Crystal record: Mn4Co3NiAl4Si4 (P-43m)

This crystal was built from MnCoAlSi (F-43m; itself made from Fe2AlSi by substitution) by replacing 25% of the Co by Ni in an ordered pattern.

PBE: plane-wave DFT, gave the structure
PET-OMat-S: machine-learned potential, relaxed for itself
r2SCAN: meta-GGA DFT, relaxed for itself

Computing times, on virtual CPUs of a shared Intel Xeon (Granite Rapids) server
Method | k-points | One run
PBE | 5×5×5 | 56 s on 1 CPU
r2SCAN | 5×5×5 | 32 s on 1 CPU
PET-OMat-S | n/a | under 1 s on 1 CPU
One run is the wall time to compute the 16-atom cell from scratch, at fixed geometry with those k-points, plus any analysis of its bands, orbitals and charges, which differs between methods.

The density of states is a broadened average over interpolated bands, and can be 20% or more from the value at the Fermi level itself. The orbitals' densities at the program's own Fermi level add up to more than the PBE density of states. Two such values in three are over 10% too low, and some by half. The properties listed below are for a state with no moment on Co, Mn or Ni. The formation energy's elemental references include antiferromagnetic fcc Mn.

Cubic, P-43m (No. 215), with a = 5.646 Å
Al 4e (0.248, 0.248, 0.248)
Si 4e (0.246, 0.246, 0.754)
Mn 1a (0, 0, 0), 3c (0, 1/2, 1/2)
Ni 1b (1/2, 1/2, 1/2)
Co 3d (0, 0, 1/2)

Method | Formation energy (eV/atom) | Volume per atom (Å³) | Bulk modulus (GPa) | Density of states within 0.4 eV of E_F (states/eV per atom)
PBE | −0.433 | 11.25 | n/a | 0.56
PET-OMat-S | −0.448 | 11.20 | 204 | n/a
r2SCAN | −0.334 | 10.93 | n/a | 0.45

It has no band gap in PBE, and the states at the Fermi level are mainly Mn d.

At 0 K, PET-OMat-S finds no imaginary vibration at the zone centre.